Relaxed structures: PdZnAl6

One point defect at a time was put into PdZnAl6: Al vacancy (site 1 of 3); Pd-on-Al antisite (site 3 of 3); O interstitial. The perfect cell has 32 atoms. Its lattice was held, and the atoms relaxed.

A neutral Al vacancy (site 1 of 3) in PdZnAl6 (Pmmm), 32-atom cell, relaxed in PBEsol (VASP):
{"group": "Fmmm", "cell": {"a": 11.193, "b": 11.44, "c": 15.409}, "sites": [["Al", "4a", 0, 0, 0], ["Al", "8e", 0.25, 0.25, 0], ["Al", "8g", 0.2423, 0, 0.5], ["Al", "8h", 0, 0.2473, 0.5], ["Al", "32p", 0.1231, 0.1243, 0.3686], ["Al", "32p", 0.1233, 0.1247, 0.1334], ["Pd", "8c", 0, 0.25, 0.25], ["Pd", "8i", 0, 0, 0.2544], ["Zn", "8d", 0.25, 0, 0.25], ["Zn", "8f", 0.25, 0.25, 0.25]]}

A neutral Pd-on-Al antisite (site 3 of 3) in PdZnAl6 (Pmmm), 32-atom cell, relaxed in PBEsol (VASP):
{"group": "Fmmm", "cell": {"a": 11.193, "b": 11.44, "c": 15.409}, "sites": [["Al", "4a", 0, 0, 0], ["Al", "8e", 0.25, 0.25, 0], ["Al", "8g", 0.2471, 0, 0.5], ["Al", "8h", 0, 0.2456, 0.5], ["Al", "32p", 0.1246, 0.1237, 0.3672], ["Al", "32p", 0.1283, 0.1262, 0.1313], ["Pd", "4b", 0, 0, 0.5], ["Pd", "8d", 0.25, 0, 0.25], ["Pd", "8f", 0.25, 0.25, 0.25], ["Zn", "8c", 0, 0.25, 0.25], ["Zn", "8i", 0, 0, 0.2458]]}

A neutral O interstitial in PdZnAl6 (Pmmm), 32-atom cell, relaxed in PBEsol (VASP):
{"group": "Fmm2", "cell": {"a": 11.193, "b": 11.44, "c": 15.409}, "sites": [["Al", "8c", 0, 0.1225, 0.8721], ["Al", "8c", 0, 0.1345, 0.379], ["Al", "8d", 0.1247, 0, 0.7402], ["Al", "8d", 0.1253, 0, 0.5078], ["Al", "8d", 0.1263, 0, 0.0057], ["Al", "8d", 0.1353, 0, 0.2358], ["Al", "16e", 0.1262, 0.2499, 0.74], ["Al", "16e", 0.127, 0.2485, 0.0069], ["Al", "16e", 0.2481, 0.1257, 0.873], ["O", "4a", 0, 0, 0.308], ["Pd", "16e", 0.2489, 0.1254, 0.6222], ["Zn", "8c", 0, 0.1251, 0.122], ["Zn", "8c", 0, 0.1268, 0.6242]]}
